Relaxed structures: TiRhCoAl

Films of TiRhCoAl with (110) faces were cut to different thicknesses. Each has the bulk's composition, and bare surfaces. The in-plane lattice was held at the bulk's, and all atoms relaxed.

TiRhCoAl (P4mm), relaxed in PBEsol (VASP):
{"group": "P4mm", "cell": {"a": 2.996, "c": 5.767}, "sites": [["Al", "1a", 0, 0, 0.01], ["Co", "1b", 0.5, 0.5, 0.2535], ["Rh", "1b", 0.5, 0.5, 0.7529], ["Ti", "1a", 0, 0, 0.4836]]}

The (110) surface of TiRhCoAl (P4mm), 4.2 Å film, relaxed in PBEsol (VASP):
8
Lattice="5.7664 0 0 0 4.2371 0 0 0 15.1198" pbc="T T F"
Al 5.745 2.119 6.385
Ti 2.944 2.119 6.475
Rh 1.418 0 6.628
Co 4.31 0 6.743
Co 4.31 2.119 8.377
Rh 1.418 2.119 8.491
Ti 2.944 0 8.645
Al 5.745 0 8.735

The (110) surface of TiRhCoAl (P4mm), 6.4 Å film, relaxed in PBEsol (VASP):
12
Lattice="5.7664 0 0 0 4.2371 0 0 0 17.2396" pbc="T T F"
Ti 2.948 2.119 6.443
Al 5.718 2.119 6.417
Rh 1.396 0 6.619
Co 4.339 0 6.702
Ti 2.967 0 8.62
Al 5.732 0 8.62
Rh 1.456 2.119 8.62
Co 4.29 2.119 8.62
Co 4.339 0 10.537
Rh 1.396 0 10.621
Ti 2.948 2.119 10.797
Al 5.718 2.119 10.823

The (110) surface of TiRhCoAl (P4mm), 8.5 Å film, relaxed in PBEsol (VASP):
16
Lattice="5.7664 0 0 0 4.2371 0 0 0 19.3594" pbc="T T F"
Ti 2.946 2.119 6.429
Al 5.722 2.119 6.4
Rh 1.384 0 6.642
Co 4.344 0 6.73
Ti 2.966 0 8.587
Rh 1.446 2.119 8.605
Co 4.303 2.119 8.587
Al 5.722 0 8.682
Al 5.722 2.119 10.678
Rh 1.446 0 10.754
Co 4.303 0 10.773
Ti 2.966 2.119 10.772
Co 4.344 2.119 12.629
Rh 1.384 2.119 12.717
Ti 2.946 0 12.931
Al 5.722 0 12.959
